Relaxed structures: Na2HgO2

One point defect at a time was put into Na2HgO2: Na-on-Hg antisite; F interstitial; Li interstitial. The perfect cell has 25 atoms. Its lattice was held, and the atoms relaxed.

Na2HgO2 (I4/mmm), relaxed in PBE (Quantum ESPRESSO):
{"group": "I4/mmm", "cell": {"a": 3.475, "c": 13.459}, "sites": [["Hg", "2a", 0, 0, 0], ["Na", "4e", 0, 0, 0.3239], ["O", "4e", 0, 0, 0.1482]]}

A neutral Na-on-Hg antisite in Na2HgO2 (I4/mmm), 25-atom cell, spin-polarized, relaxed in PBE (Quantum ESPRESSO):
{"group": "I4/m", "cell": {"a": 7.769, "c": 13.459}, "sites": [["Hg", "8h", 0.1023, 0.3038, 0.5], ["Na", "2a", 0, 0, 0], ["Na", "4e", 0, 0, 0.3283], ["Na", "16i", 0.0977, 0.2935, 0.1783], ["O", "4e", 0, 0, 0.1596], ["O", "16i", 0.1028, 0.3028, 0.3527]]}

A neutral F interstitial in Na2HgO2 (I4/mmm), 25-atom cell, relaxed in PBE (Quantum ESPRESSO):
{"group": "I4/m", "cell": {"a": 7.769, "c": 13.459}, "sites": [["F", "2a", 0, 0, 0], ["Hg", "2b", 0, 0, 0.5], ["Hg", "8h", 0.1071, 0.3134, 0], ["Na", "4e", 0, 0, 0.1663], ["Na", "16i", 0.1016, 0.3, 0.3234], ["O", "4e", 0, 0, 0.3514], ["O", "16i", 0.1054, 0.3087, 0.1487]]}

A neutral Li interstitial in Na2HgO2 (I4/mmm), 25-atom cell, relaxed in PBE (Quantum ESPRESSO):
{"group": "I-4", "cell": {"a": 7.769, "c": 13.459}, "sites": [["Hg", "2d", 0, 0.5, 0.75], ["Hg", "8g", 0.0887, 0.8087, 0.2595], ["Li", "2b", 0, 0, 0.5], ["Na", "4f", 0, 0.5, 0.0771], ["Na", "8g", 0.104, 0.7991, 0.9237], ["Na", "8g", 0.1246, 0.7681, 0.5868], ["O", "4f", 0, 0.5, 0.6005], ["O", "8g", 0.087, 0.8004, 0.1091], ["O", "8g", 0.0893, 0.8169, 0.4108]]}
